Relaxed structures: CdSnSSe

Hydrostatic pressure was applied to CdSnSSe. The atoms and the lattice relaxed at each pressure.

CdSnSSe (P4/mmm), at 1 GPa, relaxed in PBE (Quantum ESPRESSO):
{"group": "P4/mmm", "cell": {"a": 4.096, "c": 5.663}, "sites": [["Cd", "1d", 0.5, 0.5, 0.5], ["S", "1b", 0, 0, 0.5], ["Se", "1c", 0.5, 0.5, 0], ["Sn", "1a", 0, 0, 0]]}

CdSnSSe (P4/mmm), at 2 GPa, relaxed in PBE (Quantum ESPRESSO):
{"group": "P4/mmm", "cell": {"a": 4.074, "c": 5.637}, "sites": [["Cd", "1d", 0.5, 0.5, 0.5], ["S", "1b", 0, 0, 0.5], ["Se", "1c", 0.5, 0.5, 0], ["Sn", "1a", 0, 0, 0]]}

CdSnSSe (P4/mmm), at 3 GPa, relaxed in PBE (Quantum ESPRESSO):
{"group": "P4/mmm", "cell": {"a": 4.054, "c": 5.612}, "sites": [["Cd", "1d", 0.5, 0.5, 0.5], ["S", "1b", 0, 0, 0.5], ["Se", "1c", 0.5, 0.5, 0], ["Sn", "1a", 0, 0, 0]]}

CdSnSSe (P4/mmm), at 4 GPa, relaxed in PBE (Quantum ESPRESSO):
{"group": "P4/mmm", "cell": {"a": 4.034, "c": 5.588}, "sites": [["Cd", "1d", 0.5, 0.5, 0.5], ["S", "1b", 0, 0, 0.5], ["Se", "1c", 0.5, 0.5, 0], ["Sn", "1a", 0, 0, 0]]}
